YAuH2F2 (R3m)

YAuH2F2 was built from LuAgH2F2 (R3m; itself made from CaF2 by substitution) by replacing Ag by Au, then replacing Lu by Y.

VASP relaxed the cell in PBE+D3(BJ), with PBE PAW potentials (H, F, Y_sv, Au), a 520 eV cutoff, Gaussian smearing of 0.02 eV.

Computing times, on virtual CPUs of a shared server
Method | k-points | One run
PBE+D3(BJ) (VASP) | 8×8×8 | 28 s on 4 CPUs
r2SCAN+rVV10 (VASP) | 8×8×8 | 6.7 min on 1 CPU
One run is the wall time to compute the 6-atom cell from scratch, at fixed geometry with those k-points, plus any analysis of its bands, orbitals and charges, which differs between methods.

A machine-learned potential finds that this structure, once disturbed, distorts and gains at least 235 meV per atom.

The crystal is trigonal (R3m). Its primitive cell in fractional coordinates:
a, b, c = 3.547, 3.547, 8.721 Å; α, β, γ = 101.73°, 101.73°, 60°
H 0.8609 0.8609 0.5828
H 0.3622 0.3622 0.0866
F 0.6435 0.6435 0.9304
F 0.0932 0.0932 0.2797
Au 0.5245 0.5245 0.5736
Y 0.0156 0.0156 0.0468

Y has 4 F at 1.97 to 2.27 and 3 H at 2.08 Å.

Property | PBE+D3(BJ)
Band gap (eV) | 0.04
Volume per atom (Å³) | 15.39